Trigonal RbIrPO6 from first principles

RbIrPO6 was modelled from RbIrAsO6 (P312) by replacing As by P.

Method
r2SCAN: meta-GGA DFT (VASP), gave the structure
HSE06: hybrid DFT (VASP), at the r2SCAN geometry
PBEsol: plane-wave DFT (VASP), relaxed for itself

Computing times, on virtual CPUs of a shared AMD EPYC server
Method | k-points | One run
r2SCAN (VASP) | 7×7×5 | 2.8 min on 16 CPUs
PBEsol (VASP) | 7×7×5 | 3.9 min on 1 CPU
OFR2 (VASP) | 7×7×5 | 3.6 min on 2 CPUs
HSE06 (VASP) | 4×4×3 | 10 min on 16 CPUs
One run is the wall time to compute the 9-atom cell from scratch, at fixed geometry with those k-points, plus any analysis of its bands, orbitals and charges, which differs between methods.

r2SCAN tends to overstate a metal's moments. The formation energy's elemental references include orthorhombic P. The density of states is a broadened average over interpolated bands, and can be 20% or more from the value at the Fermi level itself. The spins were started parallel, and another order may lie lower.

Structure
The crystal is trigonal (P312). Its primitive cell in JSON:
{"lattice_angstrom": [[4.8881, 0.0, 0.0], [-2.4441, 4.2333, 0.0], [0.0, 0.0, 6.3412]], "species": ["O", "O", "O", "O", "O", "O", "P", "Rb", "Ir"], "fractional": [[0.3945, 0.0358, 0.6556], [0.9642, 0.3588, 0.6556], [0.6412, 0.6055, 0.6556], [0.9642, 0.6055, 0.3444], [0.6412, 0.0358, 0.3444], [0.3945, 0.3588, 0.3444], [0.6667, 0.3333, 0.5], [0.0, 0.0, 0.0], [0.3333, 0.6667, 0.5]]}

Stability
At 0 K, the machine-learned potential MACE-MPA-0 finds no imaginary vibration in a supercell of 72 atoms.

Properties
Property | r2SCAN | HSE06 | PBEsol
Formation energy (eV/atom) | −1.478 | n/a | n/a
Spin moment per atom (μB) | 0.30 | 0.11 | 0.12
Volume per atom (Å³) | 14.58 | n/a | n/a
Density of states at E_F (states/eV per atom) | 0.29 | n/a | 0.53

It has no band gap in r2SCAN, and the states at the Fermi level are mainly O p and Ir d.